Relaxed structures: MnPt3

The amount of Cr in MnPt3 was varied, by putting it in place of one Mn atom in cells of 24 and 16 atoms. In each cell the atoms and the lattice relaxed.

MnPt3 (P63/mmc), spin-polarized, relaxed in HSE06 (our DFT code) (doubtful):
{"group": "P6_3/mmc", "cell": {"a": 5.56, "c": 4.539}, "sites": [["Mn", "2c", "1/3", "2/3", 0.25], ["Pt", "6h", 0.166, 0.3319, 0.75]]}

MnPt3 (P63/mmc), spin-polarized, relaxed in HISS (our DFT code) (doubtful):
{"group": "P6_3/mmc", "cell": {"a": 5.56, "c": 4.531}, "sites": [["Mn", "2c", "1/3", "2/3", 0.25], ["Pt", "6h", 0.1657, 0.3314, 0.75]]}

Cr substituting for Mn in MnPt3 (P63/mmc), 16.7% Cr, spin-polarized, relaxed in PBEsol (our DFT code):
{"group": "R32", "cell": {"a": 9.454, "c": 13.51}, "sites": [["Cr", "3a", 0, 0, 0], ["Mn", "6c", 0, 0, 0.3339], ["Mn", "9e", 0, 0.3327, 0.5], ["Pt", "9d", 0, 0.4998, 0], ["Pt", "9e", 0, 0.8332, 0.5], ["Pt", "18f", 0.0004, 0.8345, 0.834], ["Pt", "18f", 0.0013, 0.5006, 0.6665]]}

Cr substituting for Mn in MnPt3 (P63/mmc), 16.7% Cr, spin-polarized, relaxed in HSE06 (our DFT code) (doubtful):
{"group": "R32", "cell": {"a": 9.614, "c": 13.655}, "sites": [["Cr", "3a", 0, 0, 0], ["Mn", "6c", 0, 0, 0.3339], ["Mn", "9e", 0, 0.3331, 0.5], ["Pt", "9d", 0, 0.5005, 0], ["Pt", "9e", 0, 0.8323, 0.5], ["Pt", "18f", 0.0005, 0.8333, 0.8326], ["Pt", "18f", 0.0016, 0.5017, 0.6669]]}

Cr substituting for Mn in MnPt3 (P63/mmc), 16.7% Cr, spin-polarized, relaxed in HISS (our DFT code) (doubtful):
{"group": "R32", "cell": {"a": 9.607, "c": 13.639}, "sites": [["Cr", "3a", 0, 0, 0], ["Mn", "6c", 0, 0, 0.3338], ["Mn", "9e", 0, 0.3333, 0.5], ["Pt", "9d", 0, 0.5007, 0], ["Pt", "9e", 0, 0.8321, 0.5], ["Pt", "18f", 0.0002, 0.8329, 0.8326], ["Pt", "18f", 0.0012, 0.5018, 0.6669]]}

Cr substituting for Mn in MnPt3 (P63/mmc), 25% Cr, spin-polarized, relaxed in PBEsol (our DFT code):
{"group": "P-6m2", "cell": {"a": 5.462, "c": 8.979}, "sites": [["Cr", "1a", 0, 0, 0], ["Mn", "1b", 0, 0, 0.5], ["Mn", "2h", "1/3", "2/3", 0.2514], ["Pt", "3j", 0.0005, 0.5003, 0], ["Pt", "3k", 0.0001, 0.5, 0.5], ["Pt", "6n", 0.3314, 0.1657, 0.2483]]}

Cr substituting for Mn in MnPt3 (P63/mmc), 25% Cr, spin-polarized, relaxed in r2SCAN (VASP):
{"group": "P-6m2", "cell": {"a": 5.521, "c": 9.132}, "sites": [["Cr", "1a", 0, 0, 0], ["Mn", "1b", 0, 0, 0.5], ["Mn", "2h", "1/3", "2/3", 0.2506], ["Pt", "3j", 0.5004, 0.0007, 0], ["Pt", "3k", 0.5003, 0.0006, 0.5], ["Pt", "6n", 0.3326, 0.1663, 0.2497]]}

Cr substituting for Mn in MnPt3 (P63/mmc), 25% Cr, spin-polarized, relaxed in HSE06 (our DFT code) (doubtful):
{"group": "P-6m2", "cell": {"a": 5.55, "c": 9.098}, "sites": [["Cr", "1a", 0, 0, 0], ["Mn", "1b", 0, 0, 0.5], ["Mn", "2h", "1/3", "2/3", 0.2503], ["Pt", "3j", 0.5009, 0.0018, 0], ["Pt", "3k", 0.5008, 0.0016, 0.5], ["Pt", "6n", 0.3342, 0.1671, 0.2502]]}

Cr substituting for Mn in MnPt3 (P63/mmc), 25% Cr, spin-polarized, relaxed in HISS (our DFT code) (doubtful):
{"group": "P-6m2", "cell": {"a": 5.562, "c": 9.06}, "sites": [["Cr", "1a", 0, 0, 0], ["Mn", "1b", 0, 0, 0.5], ["Mn", "2h", "1/3", "2/3", 0.25], ["Pt", "3j", 0.5011, 0.0023, 0], ["Pt", "3k", 0.501, 0.0019, 0.5], ["Pt", "6n", 0.3354, 0.1677, 0.25]]}
